Relaxed structures: Sn3GeO8

In Sn3GeO8, one Sn atom in 6 (site 2 of 2) was replaced by Ga, Sb or Ta. All runs used one cell of 24 atoms, in which the atoms and the lattice relaxed.

Ga substituting for Sn (site 2 of 2) in Sn3GeO8 (Immm), 1 in 6, spin-polarized, relaxed in PBE (VASP):
{"group": "Pmmm", "cell": {"a": 6.287, "b": 6.665, "c": 6.697}, "sites": [["Ga", "1c", 0, 0, 0.5], ["Ge", "1d", 0.5, 0, 0.5], ["Ge", "1e", 0, 0.5, 0], ["O", "2m", 0, 0.2044, 0], ["O", "2n", 0, 0.295, 0.5], ["O", "2o", 0.5, 0.1971, 0], ["O", "2p", 0.5, 0.2984, 0.5], ["O", "4w", 0.2618, 0, 0.3151], ["O", "4x", 0.2326, 0.5, 0.187], ["Sn", "1f", 0.5, 0.5, 0], ["Sn", "2i", 0.2491, 0, 0], ["Sn", "2l", 0.2452, 0.5, 0.5]]}

Sb substituting for Sn (site 2 of 2) in Sn3GeO8 (Immm), 1 in 6, relaxed in PBE (VASP):
{"group": "Pmmm", "cell": {"a": 6.363, "b": 6.731, "c": 6.772}, "sites": [["Ge", "1d", 0.5, 0, 0.5], ["Ge", "1e", 0, 0.5, 0], ["O", "2m", 0, 0.2026, 0], ["O", "2n", 0, 0.3003, 0.5], ["O", "2o", 0.5, 0.195, 0], ["O", "2p", 0.5, 0.2956, 0.5], ["O", "4w", 0.2599, 0, 0.3149], ["O", "4x", 0.2336, 0.5, 0.1877], ["Sb", "1c", 0, 0, 0.5], ["Sn", "1f", 0.5, 0.5, 0], ["Sn", "2i", 0.2491, 0, 0], ["Sn", "2l", 0.2513, 0.5, 0.5]]}

Ta substituting for Sn (site 2 of 2) in Sn3GeO8 (Immm), 1 in 6, relaxed in PBE (VASP):
{"group": "Pmmm", "cell": {"a": 6.346, "b": 6.733, "c": 6.753}, "sites": [["Ge", "1d", 0.5, 0, 0.5], ["Ge", "1e", 0, 0.5, 0], ["O", "2m", 0, 0.2043, 0], ["O", "2n", 0, 0.2987, 0.5], ["O", "2o", 0.5, 0.1943, 0], ["O", "2p", 0.5, 0.2975, 0.5], ["O", "4w", 0.2483, 0, 0.3139], ["O", "4x", 0.2334, 0.5, 0.1877], ["Sn", "1f", 0.5, 0.5, 0], ["Sn", "2i", 0.2476, 0, 0], ["Sn", "2l", 0.2501, 0.5, 0.5], ["Ta", "1c", 0, 0, 0.5]]}
